Relaxed structures: PbTiO3

In PbTiO3, every Ti atom was replaced by Zr or Sn. Each began in the structure of PbTiO3, and the atoms and the lattice relaxed within its symmetry.

PbTiO3 (P4mm), relaxed in vdW-DF-cx (SIESTA):
{"group": "P4mm", "cell": {"a": 3.917, "c": 4.022}, "sites": [["O", "1b", 0.5, 0.5, 0.0198], ["O", "2c", 0, 0.5, 0.5122], ["Pb", "1a", 0, 0, 0.0807], ["Ti", "1b", 0.5, 0.5, 0.5653]]}

PbZrO3 (P4mm), unstable to distortion according to a learned potential, relaxed in LDA (VASP):
{"group": "P4mm", "cell": {"a": 4.085, "c": 4.222}, "sites": [["O", "1b", 0.5, 0.5, 0.0296], ["O", "2c", 0, 0.5, 0.4833], ["Pb", "1a", 0, 0, 0.1309], ["Zr", "1b", 0.5, 0.5, 0.563]]}

PbSnO3 (P4mm), unstable to distortion according to a learned potential, relaxed in PBEsol (GPAW):
{"group": "P4mm", "cell": {"a": 4.069, "c": 4.123}, "sites": [["O", "1b", 0.5, 0.5, 0.0381], ["O", "2c", 0, 0.5, 0.492], ["Pb", "1a", 0, 0, 0.1154], ["Sn", "1b", 0.5, 0.5, 0.5528]]}

PbSnO3 (P4mm), unstable to distortion according to a learned potential, relaxed in vdW-DF-cx (SIESTA):
{"group": "P4mm", "cell": {"a": 4.107, "c": 4.216}, "sites": [["O", "1b", 0.5, 0.5, 0.0435], ["O", "2c", 0, 0.5, 0.4842], ["Pb", "1a", 0, 0, 0.1143], ["Sn", "1b", 0.5, 0.5, 0.5639]]}

PbSnO3 (P4mm), held on the lattice of PbTiO3, relaxed in LDA (VASP):
{"group": "P4mm", "cell": {"a": 3.865, "c": 4.03}, "sites": [["O", "1b", 0.5, 0.5, 0.0468], ["O", "2c", 0, 0.5, 0.4925], ["Pb", "1a", 0, 0, 0.0947], ["Sn", "1b", 0.5, 0.5, 0.5636]]}
